Sn7STe6 (C2/m)

Sn7STe6 was modelled from Pb7STe6 (C2/m; itself made from PbTe by substitution) by replacing Pb by Sn.

How was it computed?
r2SCAN: meta-GGA DFT (VASP), gave the structure
HSE06: hybrid DFT (VASP), at the r2SCAN geometry
PBEsol: plane-wave DFT (VASP), relaxed for itself
PET-OMAD-S: machine-learned potential, relaxed for itself

Computing times, on virtual CPUs of a shared Intel Xeon server
Method | k-points | One run
r2SCAN (VASP) | 6×6×2 | not given
r2SCAN (GPAW) | 6×6×2 | 30 min on 8 CPUs
PBEsol (VASP) | 6×6×2 | not given
MS0 (VASP) | 6×6×2 | not given
HSE06 (VASP) | 3×3×1 | not given
N12-SX (VASP) | 3×3×1 | not given
PET-OMAD-S | n/a | under 1 s on 1 CPU
One run is the wall time to compute the 14-atom cell from scratch, at fixed geometry with those k-points, plus any analysis of its bands, orbitals and charges, which differs between methods.

Spin-orbit coupling is left out of the properties listed below, though the crystal holds Te. The formation energy's elemental references include the S8 molecule.

Where are the atoms?
The crystal is monoclinic (C2/m). Its primitive cell in extended XYZ format, in Å:
14
Lattice="-2.2308 -7.395 -0.0141 2.2308 -7.395 -0.0141 0 1.4093 13.2409" pbc="T T T"
S 0 0 0
Te 0 -9.53 11.385
Te 0 -5.407 9.488
Te 0 -1.293 7.66
Te 0 -12.088 5.553
Te 0 -7.974 3.725
Te 0 -3.851 1.827
Sn 0 -10.716 8.53
Sn 0 -6.69 6.606
Sn 0 -2.665 4.683
Sn 0 -13.421 2.631
Sn 0 -9.195 0.825
Sn 0 -4.186 12.388
Sn 0 0.04 10.581

What does the calculation predict?
Property | Method and value
Band gap (eV) | r2SCAN gives 0.06, HSE06 gives 0.17, PBEsol gives 0.00
Formation energy (eV/atom) | r2SCAN gives −0.264, PBEsol gives −0.299, PET-OMAD-S gives −0.309
Volume per atom (Å³) | r2SCAN gives 31.20, PBEsol gives 29.91, PET-OMAD-S gives 29.82
Bulk modulus (GPa) | PET-OMAD-S gives 45

The r2SCAN gap is so narrow that the bands may be crossed or inverted.

What is known of its stability?
At 0 K, PET-OMAD-S finds a vibration that is very soft or unstable.